RhCuAl (F-43m)

RhCuAl was built from AgCuAl (F-43m; itself made from PtAl2 by substitution) by replacing Ag by Rh.

Structure relaxed by PBEsol in a DFT program. Relaxed separately: the machine-learned potential SevenNet-0 and r2SCAN.

Computing times, on virtual CPUs of a shared Intel Xeon (Granite Rapids) server
Method | k-points | One run
PBEsol | 11×11×11 | 13 s on 1 CPU
r2SCAN | 11×11×11 | 79 s on 1 CPU
SevenNet-0 | n/a | under 1 s on 1 CPU
One run is the wall time to compute the 3-atom cell from scratch, at fixed geometry with those k-points, plus any analysis of its bands, orbitals and charges, which differs between methods.

The plasma energy is the unscreened one, from the bands' slopes on the Fermi surface, which was sampled on a fine grid of its own, and not on the k-mesh. It is not the plasmon's energy, which is shifted by transitions between bands. Among metals that have been measured, Drude fits to optical data mostly come within 10% of such values for simple and noble metals. They are up to about 40% lower for transition metals and their compounds, and lower still for strongly correlated ones. The resistivity is only the part that phonons cause in a perfect, ordered crystal, by the Boltzmann equation with harmonic phonons and no thermal expansion. In tests, half of 39 compounds measured 1.2 to 2 times PBEsol's, in part from their defects. A third measured more, carbides often several times as much, and a few somewhat less.

Formation energy (eV/atom): PBEsol gives −0.075, SevenNet-0 gives −0.149, r2SCAN gives −0.124
Volume per atom (Å³): PBEsol gives 14.79, SevenNet-0 gives 15.38, r2SCAN gives 14.95
Resistivity from phonons at 300 K (mean over directions), in μΩ cm: PBEsol gives 21.1, r2SCAN gives 22.7
Drude plasma energy (mean over directions), in eV: PBEsol gives 5.38, r2SCAN gives 5.51

It has no band gap in PBEsol, and the states at the Fermi level are mainly Rh d and Al p.

At 0 K, PBEsol finds no imaginary vibration in a supercell of 81 atoms, though SevenNet-0 finds almost no stiffness against one strain.

The crystal is cubic (F-43m). Its primitive cell in extended XYZ format, in Å:
3
Lattice="0 2.81 2.81 2.81 0 2.81 2.81 2.81 0" pbc="T T T"
Al 1.405 1.405 1.405
Cu 0 0 0
Rh 4.215 4.215 4.215